Crystal record: Cu2Cd2SSe3 (Cmmm)

Cu2Cd2SSe3 was modelled from Sn2Ge2SSe3 (Cmmm; itself made from GeSe by substitution) by replacing Sn by Cu, then replacing Ge by Cd.

How was it computed?
Structure relaxed by r2SCAN in the program VASP. Also run on that structure: the hybrid HSE06 (VASP). Relaxed separately: PBEsol (GPAW).

Computing times, on virtual CPUs of a shared Intel Xeon server
Method | k-points | One run
r2SCAN (VASP) | 6×6×10 | not given
r2SCAN (GPAW) | 6×6×10 | 3.8 min on 8 CPUs
PBEsol (GPAW) | 6×6×10 | 2.1 min on 4 CPUs
r2SCAN-L (VASP) | 6×6×10 | not given
HSE06 (VASP) | 6×6×8 | not given
PBEsol+DMFT (w2dynamics) | 10×6×6 | not given
One run is the wall time to compute the 8-atom cell from scratch, at fixed geometry with those k-points, plus any analysis of its bands, orbitals and charges, which differs between methods. HSE06 (VASP) takes its exact exchange from every second k-point along each axis. DMFT's k-points and times are for primitive cells, which can have fewer atoms, and one run covers its bands and all the iterations of its loop.

A machine-learned potential finds that this structure, once disturbed, distorts and gains at least 110 meV per atom. The formation energy's elemental references include the S8 molecule. HSE06 tends to make a metal's bands too wide and its moments too large, so a GGA is often nearer to measurement. The density of states is a broadened average over interpolated bands, and can be 20% or more from the value at the Fermi level itself.

Where are the atoms?
The crystal is orthorhombic (Cmmm). Its primitive cell in JSON:
{"lattice_angstrom": [[3.8423, -5.3513, 0.0], [3.8423, 5.3513, 0.0], [0.0, 0.0, 3.8295]], "species": ["S", "Cd", "Cd", "Se", "Se", "Se", "Cu", "Cu"], "fractional": [[0.0, 0.0, 0.0], [0.7563, 0.2437, 0.0], [0.2437, 0.7563, 0.0], [0.5, 0.5, 0.0], [0.0, 0.5, 0.5], [0.5, 0.0, 0.5], [0.2423, 0.2423, 0.5], [0.7577, 0.7577, 0.5]]}

What is known of its stability?
At 0 K, the machine-learned potential PET-MAD-S 1.6 finds it unstable, with imaginary vibration at the zone centre (down to 182i cm⁻¹).

What does the calculation predict?
Property | r2SCAN | HSE06 | PBEsol
Formation energy (eV/atom) | −0.253 | n/a | −0.159
Volume per atom (Å³) | 19.68 | n/a | 18.91
Density of states at E_F (states/eV per atom) | 0.48 | 0.34 | 0.49

It has no band gap in r2SCAN, and the states at the Fermi level are mainly Se p and Cu d. It has none in HSE06 either. Dynamical mean-field theory (PBEsol+DMFT in w2dynamics; U = 9.4 eV and J = 0.98 eV on Cu d; a static U of 3 eV on S p and 3 eV on Se p) describes the paramagnet at 600 K. Such results depend on U and J, and some true Mott insulators stay metals. The paramagnet is a Fermi liquid. It has a mass enhancement of 1.0 and no large unscreened d moment.